Cu2CdZrSe4 (I-42m)

This crystal was modelled from Cu2CdSnSe4 (I-42m) by replacing Sn by Zr.

The geometry is from r2SCAN (VASP, 500 eV cutoff) under symmetry constraints. Single-point runs followed with LAK (VASP) and PBE (GPAW). Values from the machine-learned potential SevenNet-l3i5 follow a separate relaxation.

Computing times, on virtual CPUs of a shared server
Method | k-points | One run
r2SCAN (VASP) | 6×6×6 | not given
r2SCAN (GPAW) | 6×6×6 | 2.5 min on 6 CPUs
PBE (GPAW) | 6×6×6 | 2.5 min on 2 CPUs
LAK (VASP) | 6×6×6 | not given
SevenNet-l3i5 | n/a | under 1 s on 1 CPU
One run is the wall time to compute the 8-atom cell from scratch, at fixed geometry with those k-points, plus any analysis of its bands, orbitals and charges, which differs between methods.

The crystal is tetragonal (I-42m). Its primitive cell in extended XYZ format, in Å:
8
Lattice="-2.9294 2.9294 5.7237 2.9294 -2.9294 5.7237 2.9294 2.9294 -5.7237" pbc="T T T"
Cu 2.929 0 2.862
Cu 0 2.929 2.862
Se 1.421 -1.421 7.305
Se -1.421 1.421 7.305
Se 1.509 1.509 -1.581
Se 1.421 1.421 4.143
Cd 0 0 0
Zr 0 0 5.724

Zr has 4 Se at 2.56 Å; Cd has 4 Se at 2.66 Å; Cu has 4 Se at 2.44 Å.

At 0 K, r2SCAN finds no imaginary vibration at the zone centre.

Property | Method and value
Band gap (eV) | r2SCAN gives 1.04, LAK gives 1.14, PBE gives 0.80
Formation energy (eV/atom) | r2SCAN gives −0.751, SevenNet-l3i5 gives −0.574
Volume per atom (Å³) | r2SCAN gives 24.56, SevenNet-l3i5 gives 25.37
Bulk modulus (GPa) | r2SCAN gives 62, SevenNet-l3i5 gives 54
Harmonic-mean hole mass (m_e) | r2SCAN gives 1.23
Shear modulus (GPa) | r2SCAN gives 14, SevenNet-l3i5 gives 11
Debye temperature from elasticity (K) | r2SCAN gives 184, SevenNet-l3i5 gives 166
Highest TO phonon at Γ (cm⁻¹) | r2SCAN gives 267, SevenNet-l3i5 gives 222

In r2SCAN the gap is nearly direct; the valence edge is mainly Cu d and Se p; the conduction edge is mainly Zr d.